Relaxed structures: RuAl

In RuAl, one Ru atom in 32 was replaced by Mg or W. All runs used one cell of 64 atoms, in which the atoms and the lattice relaxed.

Mg substituting for Ru in RuAl (Pm-3m), 1 in 32, relaxed in r2SCAN:
{"group": "Im-3m", "cell": {"a": 11.957}, "sites": [["Al", "16f", 0.1312, 0.1312, 0.1312], ["Al", "48k", 0.1244, 0.1244, 0.3747], ["Mg", "2a", 0, 0, 0], ["Ru", "6b", 0, 0, 0.5], ["Ru", "8c", 0.25, 0.25, 0.25], ["Ru", "12d", 0, 0.25, 0.5], ["Ru", "12e", 0, 0, 0.2445], ["Ru", "24h", 0, 0.2507, 0.2507]]}

Mg substituting for Ru in RuAl (Pm-3m), 1 in 32, relaxed in PBEsol:
{"group": "Im-3m", "cell": {"a": 11.932}, "sites": [["Al", "16f", 0.1309, 0.1309, 0.1309], ["Al", "48k", 0.1245, 0.1245, 0.3748], ["Mg", "2a", 0, 0, 0], ["Ru", "6b", 0, 0, 0.5], ["Ru", "8c", 0.25, 0.25, 0.25], ["Ru", "12d", 0, 0.25, 0.5], ["Ru", "12e", 0, 0, 0.2451], ["Ru", "24h", 0, 0.2507, 0.2507]]}

W substituting for Ru in RuAl (Pm-3m), 1 in 32, relaxed in r2SCAN (doubtful: the result may have an error that comes from the set-up or the analysis):
{"group": "R3m", "cell": {"a": 16.905, "c": 10.355}, "sites": [["Al", "3a", 0, 0, 0.277], ["Al", "3a", 0, 0, 0.7523], ["Al", "9b", 0.0006, 0.5003, 0.2491], ["Al", "9b", 0.0015, 0.5008, 0.7513], ["Al", "9b", 0.0833, 0.1666, 0.4158], ["Al", "9b", 0.0854, 0.1708, 0.9103], ["Al", "9b", 0.1685, 0.0843, 0.5845], ["Al", "9b", 0.179, 0.0895, 0.0848], ["Al", "18c", 0.0007, 0.2497, 0.2489], ["Al", "18c", 0.084, 0.4164, 0.4155], ["Ru", "3a", 0, 0, 0.5095], ["Ru", "9b", 0.0014, 0.5007, 0.9993], ["Ru", "9b", 0.002, 0.501, 0.501], ["Ru", "9b", 0.0772, 0.1544, 0.1564], ["Ru", "9b", 0.083, 0.1661, 0.665], ["Ru", "9b", 0.1636, 0.0818, 0.8378], ["Ru", "9b", 0.1677, 0.0839, 0.3334], ["Ru", "18c", 0.0005, 0.2508, 0.9988], ["Ru", "18c", 0.0834, 0.4164, 0.1663], ["W", "3a", 0, 0, 0.0215]]}
